Relaxed structures: Rb2TlAs

In Rb2TlAs, a fraction x of the As atoms was replaced by P. Every composition used one cell of 12 atoms with 3 of these sites, and the atoms and the lattice relaxed.

Rb2TlAs (Amm2), relaxed in vdW-DF3-opt1 (Quantum ESPRESSO):
{"group": "Amm2", "cell": {"a": 4.389, "b": 5.345, "c": 13.047}, "sites": [["As", "2b", 0.5, 0, 0.4286], ["Rb", "2a", 0, 0, 0.0001], ["Rb", "2b", 0.5, 0, 0.7028], ["Tl", "2a", 0, 0, 0.2962]]}

Rb6Tl3As2P (C2), relaxed in PBEsol (VASP):
{"group": "C2", "cell": {"a": 10.196, "b": 13.116, "c": 6.905, "beta": 96.97}, "sites": [["As", "4c", 0.1686, 0.094, 0.8333], ["P", "2b", 0, 0.5961, 0.5], ["Rb", "2a", 0, 0.6651, 0], ["Rb", "2b", 0, 0.866, 0.5], ["Rb", "4c", 0.168, 0.1669, 0.3356], ["Rb", "4c", 0.1683, 0.3673, 0.8427], ["Tl", "2a", 0, 0.9647, 0], ["Tl", "4c", 0.1603, 0.4674, 0.343]]}

Rb6Tl3As2P (C2), relaxed in vdW-DF3-opt1 (Quantum ESPRESSO):
{"group": "C2", "cell": {"a": 10.193, "b": 13.004, "c": 6.876, "beta": 97.67}, "sites": [["As", "4c", 0.1682, 0.095, 0.8331], ["P", "2b", 0, 0.5962, 0.5], ["Rb", "2a", 0, 0.6656, 0], ["Rb", "2b", 0, 0.8665, 0.5], ["Rb", "4c", 0.1676, 0.3687, 0.842], ["Rb", "4c", 0.1684, 0.1673, 0.3352], ["Tl", "2a", 0, 0.9626, 0], ["Tl", "4c", 0.1613, 0.4651, 0.3427]]}

Rb6Tl3AsP2 (C2), relaxed in PBEsol (VASP):
{"group": "C2", "cell": {"a": 10.108, "b": 13.075, "c": 6.862, "beta": 96.59}, "sites": [["As", "2b", 0, 0.5937, 0.5], ["P", "4c", 0.1642, 0.0955, 0.8328], ["Rb", "2a", 0, 0.6675, 0], ["Rb", "2b", 0, 0.8668, 0.5], ["Rb", "4c", 0.1646, 0.3646, 0.8238], ["Rb", "4c", 0.1655, 0.1655, 0.3308], ["Tl", "2a", 0, 0.9695, 0], ["Tl", "4c", 0.1728, 0.4672, 0.3231]]}

Rb2TlP (Amm2), relaxed in r2SCAN (VASP):
{"group": "Amm2", "cell": {"a": 4.281, "b": 5.399, "c": 13.183}, "sites": [["P", "2b", 0.5, 0, 0.4276], ["Rb", "2a", 0, 0, 0.999], ["Rb", "2b", 0.5, 0, 0.6984], ["Tl", "2a", 0, 0, 0.3027]]}

Rb2TlP (Amm2), relaxed in PBEsol (VASP):
{"group": "Amm2", "cell": {"a": 4.238, "b": 5.34, "c": 13.035}, "sites": [["P", "2b", 0.5, 0, 0.4284], ["Rb", "2a", 0, 0, 0.9993], ["Rb", "2b", 0.5, 0, 0.6972], ["Tl", "2a", 0, 0, 0.3027]]}

Rb2TlP (Amm2), relaxed in vdW-DF3-opt1 (Quantum ESPRESSO):
{"group": "Amm2", "cell": {"a": 4.254, "b": 5.291, "c": 12.922}, "sites": [["P", "2b", 0.5, 0, 0.429], ["Rb", "2a", 0, 0, 0.9999], ["Rb", "2b", 0.5, 0, 0.6984], ["Tl", "2a", 0, 0, 0.3004]]}
